Computed properties of TaAg2Ga3 (P4mm)

This crystal was derived from TaAg2Al3 (Cmm2; itself made from Al by substitution) by replacing Al by Ga.

Method
We optimised the atoms and lattice with plane-wave r2SCAN in our DFT code, keeping the symmetry. For comparison we relaxed it with PBEsol (our DFT code), the machine-learned potential MACE-MPA-0 and SOGGA11 (VASP).

Computing times, on virtual CPUs of a shared AMD EPYC server
Method | k-points | One run
r2SCAN (our DFT code) | 12×12×3 | 59 s on 1 CPU
r2SCAN (VASP) | 12×12×3 | not given
PBEsol (our DFT code) | 12×12×3 | 42 s on 1 CPU
SOGGA11 (VASP) | 12×12×3 | not given
SCAN (VASP) | 12×12×3 | not given
HSE06 (our DFT code) | 10×10×3 | 70 s on 4 CPUs
MACE-MPA-0 | n/a | under 1 s on 1 CPU
One run is the wall time to compute the 6-atom cell from scratch, at fixed geometry with those k-points, plus any analysis of its bands, orbitals and charges, which differs between methods.

A machine-learned potential finds that this structure, once disturbed, distorts and gains at least 10 meV per atom. SOGGA11 is a GGA of the Minnesota family, which keeps the gradient expansion to second order and was otherwise fitted to molecules. The density of states is a broadened average over interpolated bands, and can be 20% or more from the value at the Fermi level itself.

Properties
Property | r2SCAN | PBEsol | MACE-MPA-0 | SOGGA11
Formation energy (eV/atom) | 0.089 | 0.023 | 0.020 | 0.052
Volume per atom (Å³) | 17.02 | 16.67 | 17.34 | 18.12
Density of states at E_F (states/eV per atom) | 0.40 | 0.44 | n/a | 0.45
Highest phonon at Γ (cm⁻¹) | 202 | 203 | 162 | 185

It has no band gap in r2SCAN. It has none in HSE06 either. With 17×17×4 k-points in place of 12×12×3, r2SCAN gives a density of states at E_F of 0.45 states/eV per atom.

Stability
At 0 K, r2SCAN finds a vibration that is very soft or unstable. In r2SCAN it is unstable against its elements.

Structure
The crystal is tetragonal (P4mm). Its primitive cell in extended XYZ format, in Å:
6
Lattice="1.9899 -1.9899 0 1.9899 1.9899 0 0 0 12.8981" pbc="T T T"
Ga 0 0 0.045
Ga 1.99 0 2.21
Ga 0 0 8.538
Ag 0 0 4.309
Ag 1.99 0 10.614
Ta 1.99 0 6.529